Relaxed structures: Sr6In2NF

In Sr6In2NF, one In atom in 8 was replaced by Ga or Sn. All runs used one cell of 40 atoms, in which the atoms and the lattice relaxed.

Sr6In2NF (Fm-3m), relaxed in r2SCAN:
{"group": "Fm-3m", "cell": {"a": 10.578}, "sites": [["F", "4b", 0, 0, 0.5], ["In", "8c", 0.25, 0.25, 0.25], ["N", "4a", 0, 0, 0], ["Sr", "24e", 0, 0, 0.2407]]}

Sr6In2NF (Fm-3m), relaxed in PBEsol:
{"group": "Fm-3m", "cell": {"a": 10.457}, "sites": [["F", "4b", 0, 0, 0.5], ["In", "8c", 0.25, 0.25, 0.25], ["N", "4a", 0, 0, 0], ["Sr", "24e", 0, 0, 0.241]]}

Ga substituting for In in Sr6In2NF (Fm-3m), 1 in 8, relaxed in r2SCAN:
40
Lattice="-10.6392 -0.0006 0.0003 0.0003 0 -10.5198 -0.0006 -10.5199 0" pbc="T T T"
N -10.629 -10.517 -10.517
Sr -8.081 -10.506 -10.503
F -5.33 -10.512 -10.518
F -10.624 -5.271 -10.516
Sr -7.873 -5.283 -10.517
Sr -2.771 -5.269 -10.512
Sr -10.606 -7.983 -10.305
Sr -5.323 -2.731 -10.328
Sr -5.355 -5.485 -7.986
Sr -10.635 -0.19 -7.984
Ga -7.978 -7.892 -7.897
In -2.657 -7.893 -7.896
In -7.98 -2.633 -7.896
In -2.655 -2.632 -7.896
Sr -5.346 -10.301 -7.806
Sr -10.625 -5.076 -7.808
Sr -10.602 -7.803 -5.487
Sr -5.32 -2.535 -5.464
F -10.624 -10.514 -5.276
Sr -7.873 -10.505 -5.285
N -5.325 -10.513 -5.272
Sr -2.771 -10.513 -5.272
N -10.628 -5.269 -5.276
Sr -8.081 -5.275 -5.28
F -5.33 -5.273 -5.275
Sr -2.543 -5.273 -5.279
Sr -5.324 -7.98 -5.078
Sr -10.63 -2.729 -5.082
Sr -10.637 -5.46 -2.734
Sr -5.328 -0.188 -2.732
In -7.974 -7.893 -2.637
In -2.659 -7.892 -2.636
In -7.977 -2.632 -2.636
In -2.656 -2.633 -2.637
Sr -10.629 -10.326 -2.538
Sr -5.32 -5.077 -2.54
Sr -5.321 -7.805 -0.195
Sr -10.627 -2.537 -0.191
Sr -2.544 -10.515 -0.003
N -5.325 -5.272 0

Ga substituting for In in Sr6In2NF (Fm-3m), 1 in 8, relaxed in PBEsol:
40
Lattice="-10.597 -0.0002 0 0 0 -10.3653 -0.0002 -10.365 0" pbc="T T T"
N -10.586 -10.362 -10.362
Sr -8.056 -10.356 -10.353
Sr -2.525 -10.355 -10.363
F -10.58 -5.192 -10.364
Sr -7.834 -5.201 -10.362
Sr -2.768 -5.195 -10.358
Sr -10.554 -7.859 -10.072
Sr -5.297 -2.684 -10.099
Sr -5.337 -5.485 -7.864
Sr -10.591 -0.271 -7.861
Ga -7.945 -7.775 -7.78
In -2.647 -7.776 -7.78
In -7.947 -2.594 -7.781
In -2.644 -2.593 -7.781
Sr -5.334 -10.067 -7.697
Sr -10.588 -4.917 -7.7
Sr -10.554 -7.693 -5.489
Sr -5.298 -2.503 -5.462
F -10.58 -10.361 -5.197
Sr -7.834 -10.351 -5.202
N -5.304 -10.358 -5.194
Sr -2.768 -10.358 -5.2
N -10.586 -5.19 -5.199
Sr -8.056 -5.196 -5.205
F -5.31 -5.193 -5.196
Sr -2.525 -5.197 -5.201
Sr -5.3 -7.857 -4.921
Sr -10.588 -2.682 -4.928
Sr -10.594 -5.458 -2.689
Sr -5.303 -0.264 -2.686
In -7.943 -7.776 -2.598
In -2.65 -7.776 -2.598
In -7.945 -2.594 -2.598
In -2.646 -2.594 -2.598
Sr -10.591 -10.095 -2.507
Sr -5.3 -4.923 -2.51
Sr -5.301 -7.695 -0.275
Sr -10.589 -2.506 -0.268
F -5.31 -10.359 0
N -5.304 -5.194 -0.002

Sn substituting for In in Sr6In2NF (Fm-3m), 1 in 8, relaxed in r2SCAN:
{"group": "P-43m", "cell": {"a": 10.558}, "sites": [["F", "4e", 0.2519, 0.2519, 0.2519], ["In", "1a", 0, 0, 0], ["In", "3c", 0, 0.5, 0.5], ["In", "3d", 0, 0, 0.5], ["N", "4e", 0.251, 0.251, 0.749], ["Sn", "1b", 0.5, 0.5, 0.5], ["Sr", "12i", 0.0099, 0.2519, 0.7481], ["Sr", "12i", 0.2528, 0.2528, 0.5083]]}

Sn substituting for In in Sr6In2NF (Fm-3m), 1 in 8, relaxed in PBEsol:
{"group": "P-43m", "cell": {"a": 10.439}, "sites": [["F", "4e", 0.2516, 0.2516, 0.2516], ["In", "1a", 0, 0, 0], ["In", "3c", 0, 0.5, 0.5], ["In", "3d", 0, 0, 0.5], ["N", "4e", 0.2509, 0.2509, 0.7491], ["Sn", "1b", 0.5, 0.5, 0.5], ["Sr", "12i", 0.0095, 0.2515, 0.7485], ["Sr", "12i", 0.2525, 0.2525, 0.5082]]}
